Relaxed structures: Ti3Nb2N5

In Ti3Nb2N5, every Ti atom was replaced by Ru or Hf. Each began in the structure of Ti3Nb2N5, and the atoms and the lattice relaxed within its symmetry.

Ru3Nb2N5 (R-3m), held on the lattice of Ti3Nb2N5, spin-polarized, relaxed in PBE (VASP):
{"group": "R-3m", "cell": {"a": 3.041, "c": 37.755}, "sites": [["N", "3b", 0, 0, 0.5], ["N", "6c", 0, 0, 0.0959], ["N", "6c", 0, 0, 0.3011], ["Nb", "6c", 0, 0, 0.2006], ["Ru", "3a", 0, 0, 0], ["Ru", "6c", 0, 0, 0.4049]]}
